Relaxed structures: CoCu6Al7

Biaxial strain was applied to CoCu6Al7 in the (001) plane. Positive strain is tensile. Indices refer to the conventional cell of the ordered crystal (P2/m). On the cubic axes of the simpler crystal in which Co and Cu aren't told apart, (001) is of the type {210}. The atoms and the rest of the lattice relaxed, so that the only stress is the imposed one.

CoCu6Al7 (P2/m), -1.5% biaxial strain in the (001) plane, relaxed in r2SCAN:
{"group": "P2/m", "cell": {"a": 6.467, "b": 2.853, "c": 9.614, "beta": 100.13}, "sites": [["Al", "1a", 0, 0, 0], ["Al", "2m", 0.1439, 0, 0.7033], ["Al", "2m", 0.2734, 0, 0.4313], ["Al", "2m", 0.4261, 0, 0.1459], ["Co", "1f", 0, 0.5, 0.5], ["Cu", "2n", 0.1348, 0.5, 0.2132], ["Cu", "2n", 0.2868, 0.5, 0.9256], ["Cu", "2n", 0.4368, 0.5, 0.6388]]}

CoCu6Al7 (P2/m), -1.5% biaxial strain in the (001) plane, relaxed in PBEsol:
{"group": "P2/m", "cell": {"a": 6.458, "b": 2.846, "c": 9.651, "beta": 100.49}, "sites": [["Al", "1a", 0, 0, 0], ["Al", "2m", 0.1455, 0, 0.703], ["Al", "2m", 0.273, 0, 0.4317], ["Al", "2m", 0.425, 0, 0.1455], ["Co", "1f", 0, 0.5, 0.5], ["Cu", "2n", 0.1334, 0.5, 0.2135], ["Cu", "2n", 0.2871, 0.5, 0.9251], ["Cu", "2n", 0.439, 0.5, 0.639]]}

CoCu6Al7 (P2/m), -1.5% biaxial strain in the (001) plane, relaxed in HSE06:
{"group": "P2/m", "cell": {"a": 6.503, "b": 2.865, "c": 9.711, "beta": 100.44}, "sites": [["Al", "1a", 0, 0, 0], ["Al", "2m", 0.1427, 0, 0.7006], ["Al", "2m", 0.2702, 0, 0.4321], ["Al", "2m", 0.4274, 0, 0.1465], ["Co", "1f", 0, 0.5, 0.5], ["Cu", "2n", 0.1351, 0.5, 0.212], ["Cu", "2n", 0.2864, 0.5, 0.925], ["Cu", "2n", 0.4385, 0.5, 0.6379]]}

CoCu6Al7 (P2/m), -0.75% biaxial strain in the (001) plane, relaxed in r2SCAN:
{"group": "P2/m", "cell": {"a": 6.516, "b": 2.875, "c": 9.518, "beta": 99.6}, "sites": [["Al", "1a", 0, 0, 0], ["Al", "2m", 0.1431, 0, 0.7036], ["Al", "2m", 0.2734, 0, 0.4309], ["Al", "2m", 0.4264, 0, 0.1458], ["Co", "1f", 0, 0.5, 0.5], ["Cu", "2n", 0.1357, 0.5, 0.213], ["Cu", "2n", 0.2867, 0.5, 0.9256], ["Cu", "2n", 0.4363, 0.5, 0.6389]]}

CoCu6Al7 (P2/m), -0.75% biaxial strain in the (001) plane, relaxed in PBEsol:
{"group": "P2/m", "cell": {"a": 6.507, "b": 2.867, "c": 9.545, "beta": 99.88}, "sites": [["Al", "1a", 0, 0, 0], ["Al", "2m", 0.1446, 0, 0.7033], ["Al", "2m", 0.2729, 0, 0.4312], ["Al", "2m", 0.4254, 0, 0.1457], ["Co", "1f", 0, 0.5, 0.5], ["Cu", "2n", 0.1343, 0.5, 0.2132], ["Cu", "2n", 0.2871, 0.5, 0.9253], ["Cu", "2n", 0.4382, 0.5, 0.6388]]}

CoCu6Al7 (P2/m), -0.75% biaxial strain in the (001) plane, relaxed in HSE06:
{"group": "P2/m", "cell": {"a": 6.552, "b": 2.887, "c": 9.596, "beta": 99.78}, "sites": [["Al", "1a", 0, 0, 0], ["Al", "2m", 0.1417, 0, 0.7009], ["Al", "2m", 0.2701, 0, 0.4318], ["Al", "2m", 0.4274, 0, 0.1463], ["Co", "1f", 0, 0.5, 0.5], ["Cu", "2n", 0.1362, 0.5, 0.2118], ["Cu", "2n", 0.2864, 0.5, 0.925], ["Cu", "2n", 0.4382, 0.5, 0.6381]]}

CoCu6Al7 (P2/m), +0.75% biaxial strain in the (001) plane, relaxed in r2SCAN:
{"group": "P2/m", "cell": {"a": 6.616, "b": 2.918, "c": 9.29, "beta": 97.99}, "sites": [["Al", "1a", 0, 0, 0], ["Al", "2m", 0.1401, 0, 0.7042], ["Al", "2m", 0.2742, 0, 0.4306], ["Al", "2m", 0.4267, 0, 0.1448], ["Co", "1f", 0, 0.5, 0.5], ["Cu", "2n", 0.1387, 0.5, 0.213], ["Cu", "2n", 0.2864, 0.5, 0.9248], ["Cu", "2n", 0.4348, 0.5, 0.6406]]}

CoCu6Al7 (P2/m), +0.75% biaxial strain in the (001) plane, relaxed in PBEsol:
{"group": "P2/m", "cell": {"a": 6.605, "b": 2.911, "c": 9.308, "beta": 98.19}, "sites": [["Al", "1a", 0, 0, 0], ["Al", "2m", 0.1408, 0, 0.7041], ["Al", "2m", 0.2739, 0, 0.4307], ["Al", "2m", 0.4264, 0, 0.1447], ["Co", "1f", 0, 0.5, 0.5], ["Cu", "2n", 0.1381, 0.5, 0.2129], ["Cu", "2n", 0.2865, 0.5, 0.9246], ["Cu", "2n", 0.4359, 0.5, 0.6404]]}

CoCu6Al7 (P2/m), +0.75% biaxial strain in the (001) plane, relaxed in HSE06:
{"group": "P2/m", "cell": {"a": 6.652, "b": 2.93, "c": 9.375, "beta": 98.32}, "sites": [["Al", "1a", 0, 0, 0], ["Al", "2m", 0.1391, 0, 0.7014], ["Al", "2m", 0.2702, 0, 0.4316], ["Al", "2m", 0.4273, 0, 0.1454], ["Co", "1f", 0, 0.5, 0.5], ["Cu", "2n", 0.1385, 0.5, 0.212], ["Cu", "2n", 0.2861, 0.5, 0.9243], ["Cu", "2n", 0.438, 0.5, 0.6398]]}

CoCu6Al7 (P2/m), +1.5% biaxial strain in the (001) plane, relaxed in r2SCAN:
{"group": "P2/m", "cell": {"a": 6.666, "b": 2.94, "c": 9.183, "beta": 97.2}, "sites": [["Al", "1a", 0, 0, 0], ["Al", "2m", 0.1386, 0, 0.7046], ["Al", "2m", 0.2744, 0, 0.4306], ["Al", "2m", 0.4273, 0, 0.1445], ["Co", "1f", 0, 0.5, 0.5], ["Cu", "2n", 0.1404, 0.5, 0.2129], ["Cu", "2n", 0.2862, 0.5, 0.9246], ["Cu", "2n", 0.4338, 0.5, 0.6414]]}

CoCu6Al7 (P2/m), +1.5% biaxial strain in the (001) plane, relaxed in PBEsol:
{"group": "P2/m", "cell": {"a": 6.656, "b": 2.932, "c": 9.182, "beta": 97.18}, "sites": [["Al", "1a", 0, 0, 0], ["Al", "2m", 0.1388, 0, 0.7046], ["Al", "2m", 0.2743, 0, 0.4304], ["Al", "2m", 0.4273, 0, 0.1444], ["Co", "1f", 0, 0.5, 0.5], ["Cu", "2n", 0.1403, 0.5, 0.2126], ["Cu", "2n", 0.2861, 0.5, 0.9244], ["Cu", "2n", 0.4343, 0.5, 0.6412]]}

CoCu6Al7 (P2/m), +1.5% biaxial strain in the (001) plane, relaxed in HSE06:
{"group": "P2/m", "cell": {"a": 6.701, "b": 2.952, "c": 9.274, "beta": 97.55}, "sites": [["Al", "1a", 0, 0, 0], ["Al", "2m", 0.1379, 0, 0.7017], ["Al", "2m", 0.2702, 0, 0.4315], ["Al", "2m", 0.4276, 0, 0.1452], ["Co", "1f", 0, 0.5, 0.5], ["Cu", "2n", 0.1398, 0.5, 0.212], ["Cu", "2n", 0.2861, 0.5, 0.9241], ["Cu", "2n", 0.4375, 0.5, 0.6404]]}

CoCu6Al7 (P2/m), +1.5% biaxial strain in the (001) plane, other dimensions held, relaxed in r2SCAN:
{"group": "P2/m", "cell": {"a": 6.664, "b": 2.94, "c": 9.413, "beta": 99.03}, "sites": [["Al", "1a", 0, 0, 0], ["Al", "2m", 0.1416, 0, 0.7037], ["Al", "2m", 0.2729, 0, 0.4309], ["Al", "2m", 0.4259, 0, 0.1452], ["Co", "1f", 0, 0.5, 0.5], ["Cu", "2n", 0.1369, 0.5, 0.2132], ["Cu", "2n", 0.2869, 0.5, 0.9249], ["Cu", "2n", 0.4363, 0.5, 0.6396]]}

CoCu6Al7 (P2/m), +1.5% biaxial strain in the (001) plane, other dimensions held, relaxed in PBEsol:
{"group": "P2/m", "cell": {"a": 6.654, "b": 2.932, "c": 9.449, "beta": 99.44}, "sites": [["Al", "1a", 0, 0, 0], ["Al", "2m", 0.144, 0, 0.7035], ["Al", "2m", 0.2718, 0, 0.4309], ["Al", "2m", 0.4247, 0, 0.1455], ["Co", "1f", 0, 0.5, 0.5], ["Cu", "2n", 0.1345, 0.5, 0.2133], ["Cu", "2n", 0.2878, 0.5, 0.9249], ["Cu", "2n", 0.4388, 0.5, 0.6388]]}

CoCu6Al7 (P2/m), +1.5% biaxial strain in the (001) plane, other dimensions held, relaxed in HSE06:
{"group": "P2/m", "cell": {"a": 6.701, "b": 2.952, "c": 9.5, "beta": 99.35}, "sites": [["Al", "1a", 0, 0, 0], ["Al", "2m", 0.14, 0, 0.7008], ["Al", "2m", 0.2689, 0, 0.432], ["Al", "2m", 0.427, 0, 0.1456], ["Co", "1f", 0, 0.5, 0.5], ["Cu", "2n", 0.1375, 0.5, 0.212], ["Cu", "2n", 0.2862, 0.5, 0.9242], ["Cu", "2n", 0.4392, 0.5, 0.6389]]}
